Relaxed structures: Ba3In2As4

Films of Ba3In2As4 were cut with (010) or (110) faces. Each has the bulk's composition, and bare surfaces. Indices refer to the conventional cell of the ordered crystal (C2/m). The in-plane lattice was held at the bulk's, and all atoms relaxed.

Ba3In2As4 (C2/m), relaxed in HSE06:
{"group": "C2/m", "cell": {"a": 15.087, "b": 4.473, "c": 10.316, "beta": 124.26}, "sites": [["As", "4i", 0.1019, 0, 0.4035], ["As", "4i", 0.1837, 0.5, 0.0932], ["Ba", "2a", 0, 0, 0], ["Ba", "4i", 0.1307, 0.5, 0.745], ["In", "4i", 0.1855, 0.5, 0.3457]]}

The (010) surface of Ba3In2As4 (C2/m), 8.8 Å film, relaxed in HSE06:
36
Lattice="12.5944 0.0161 0 -1.5093 10.2125 0 0 0 19.6351" pbc="T T F"
As 2.246 1.037 6.233
As 8.839 9.192 6.233
In 9.651 1.371 6.613
Ba 5.543 5.114 6.552
In 1.434 8.857 6.613
As 7.186 2.142 6.707
As 3.899 8.087 6.707
Ba 1.094 3.807 6.828
Ba 9.991 6.422 6.828
Ba 0 0 8.391
Ba 4.56 1.221 8.528
As 10.838 3.046 8.479
As 0.247 7.182 8.479
Ba 6.525 9.008 8.528
In 8.067 3.468 8.796
As 3.458 4.198 8.805
As 7.627 6.031 8.805
In 3.018 6.76 8.796
As 2.085 0.916 10.83
In 10.07 1.662 10.839
In 1.015 8.567 10.839
As 9.001 9.312 10.83
Ba 0.983 3.893 11.107
Ba 10.102 6.335 11.107
As 7.299 2.084 11.156
Ba 5.543 5.114 11.244
As 3.786 8.145 11.156
Ba 4.449 1.307 12.807
Ba 6.636 8.921 12.807
As 10.951 2.989 12.928
As 0.134 7.24 12.928
In 8.486 3.759 13.022
In 2.599 6.47 13.022
Ba 0 0 13.083
As 3.297 4.077 13.402
As 7.788 6.151 13.402

The (010) surface of Ba3In2As4 (C2/m), 8.8 Å film, relaxed in PBEsol:
36
Lattice="12.4621 -0.0001 0 -1.506 9.9014 0 0 0 19.6351" pbc="T T F"
As 2.234 1.073 6.294
As 8.722 8.828 6.294
In 9.587 1.348 6.602
Ba 5.478 4.951 6.578
In 1.369 8.554 6.602
As 7.089 2.014 6.719
As 3.867 7.887 6.719
Ba 1.105 3.839 6.863
Ba 9.851 6.062 6.863
Ba 0 0 8.379
As 10.744 3.02 8.498
As 0.212 6.882 8.498
Ba 4.526 1.087 8.585
Ba 6.43 8.814 8.585
In 7.932 3.329 8.825
As 3.456 4.017 8.841
As 7.501 5.885 8.841
In 3.025 6.572 8.825
As 2.022 0.934 10.794
In 10.009 1.622 10.81
In 0.948 8.28 10.81
As 8.934 8.967 10.794
Ba 0.952 3.864 11.05
Ba 10.004 6.038 11.05
As 7.196 1.931 11.137
As 3.76 7.97 11.137
Ba 5.478 4.951 11.256
Ba 4.373 1.112 12.772
Ba 6.583 8.789 12.772
As 10.851 2.937 12.916
As 0.105 6.965 12.916
In 8.353 3.603 13.033
In 2.603 6.298 13.033
Ba 0 0 13.057
As 3.244 3.877 13.341
As 7.712 6.024 13.341

The (010) surface of Ba3In2As4 (C2/m), 8.8 Å film, relaxed in r2SCAN:
36
Lattice="12.6218 0.0261 0 -1.5045 10.1729 0 0 0 19.6351" pbc="T T F"
As 2.251 1.041 6.237
As 8.867 9.158 6.237
Ba 5.559 5.099 6.532
In 9.689 1.386 6.596
In 1.429 8.813 6.596
As 7.211 2.123 6.708
As 3.907 8.076 6.708
Ba 1.094 3.831 6.819
Ba 10.023 6.368 6.819
Ba 0 0 8.396
Ba 4.576 1.191 8.537
As 10.87 3.06 8.492
As 0.248 7.139 8.492
Ba 6.541 9.008 8.537
In 8.085 3.46 8.795
As 3.474 4.178 8.794
As 7.643 6.021 8.794
In 3.032 6.739 8.795
As 2.085 0.921 10.841
In 10.095 1.666 10.84
In 1.022 8.533 10.84
As 9.033 9.278 10.841
As 7.311 2.066 11.143
Ba 0.983 3.909 11.098
Ba 10.135 6.29 11.098
As 3.806 8.133 11.143
Ba 5.559 5.099 11.239
Ba 4.465 1.268 12.816
Ba 6.653 8.931 12.816
As 10.97 3.003 12.927
As 0.147 7.196 12.927
In 8.492 3.739 13.039
In 2.626 6.46 13.039
Ba 0 0 13.103
As 3.308 4.058 13.398
As 7.809 6.141 13.398

The (110) surface of Ba3In2As4 (C2/m), 12.5 Å film, relaxed in HSE06:
27
Lattice="7.866 0.0809 0 -2.3795 8.6639 0 0 0 24.4085" pbc="T T F"
As 1.582 0.058 6.402
Ba 2.354 3.184 6.776
In 6.057 6.565 6.986
Ba 6.64 0.991 7.831
As -0.436 4.429 7.929
As 3.678 6.224 8.288
As 3.853 2.089 9.288
Ba 0.542 7.738 9.299
In 5.255 4.259 9.436
As 0.243 0.602 10.683
In 4.415 7.121 10.817
Ba 1.313 3.638 10.898
As 5.994 5.123 11.998
Ba 5.292 1.667 12.204
As 2.211 6.875 12.41
Ba -0.975 8.28 13.511
In 3.79 4.877 13.591
As 2.474 2.651 13.725
In 2.949 7.739 14.972
As 6.731 1.245 15.121
Ba -0.204 4.179 15.11
As 4.527 5.774 16.12
As 0.774 7.489 16.479
Ba 3.944 2.344 16.578
In 2.147 5.434 17.423
Ba 0.364 0.069 17.633
As 1.136 3.195 18.006

The (110) surface of Ba3In2As4 (C2/m), 12.5 Å film, relaxed in PBEsol:
27
Lattice="7.7078 0.0002 0 -2.4187 8.5046 0 0 0 24.4085" pbc="T T F"
As 1.603 0.037 6.54
Ba 2.337 3.108 6.821
In 5.842 6.292 6.978
Ba 6.458 0.838 7.86
As -0.462 4.257 7.912
As 3.463 5.986 8.344
As 3.707 1.893 9.327
Ba 0.36 7.435 9.421
In 5.11 4.056 9.459
As 0.231 0.626 10.699
In 4.206 6.918 10.825
Ba 1.316 3.57 10.878
As 5.899 4.986 11.957
Ba 5.169 1.579 12.204
As 2.021 6.676 12.452
Ba -1.104 8.092 13.53
In 3.714 4.744 13.583
As 2.4 2.531 13.709
In 2.81 7.606 14.949
Ba -0.148 4.227 14.987
As 6.631 1.265 15.081
As 4.457 5.677 16.064
Ba 3.881 2.319 16.549
As 0.674 7.405 16.497
In 2.078 5.37 17.431
Ba 0.294 0.049 17.588
As 1.028 3.12 17.868

The (110) surface of Ba3In2As4 (C2/m), 12.5 Å film, relaxed in r2SCAN:
27
Lattice="7.869 0.0589 0 -2.4045 8.6526 0 0 0 24.4085" pbc="T T F"
As 1.591 0.036 6.408
Ba 2.361 3.185 6.76
In 6.035 6.506 6.96
Ba 6.627 0.949 7.816
As -0.456 4.393 7.91
As 3.648 6.184 8.296
As 3.84 2.049 9.28
Ba 0.496 7.683 9.32
In 5.241 4.219 9.429
As 0.235 0.604 10.683
In 4.387 7.091 10.816
Ba 1.32 3.631 10.882
As 5.993 5.101 11.984
Ba 5.289 1.649 12.204
As 2.182 6.85 12.425
Ba -1.015 8.261 13.526
In 3.788 4.86 13.593
As 2.475 2.636 13.725
In 2.934 7.732 14.98
As 6.739 1.25 15.128
Ba -0.19 4.209 15.089
As 4.527 5.767 16.112
As 0.761 7.499 16.498
Ba 3.952 2.349 16.593
In 2.14 5.445 17.449
Ba 0.349 0.055 17.648
As 1.119 3.203 18
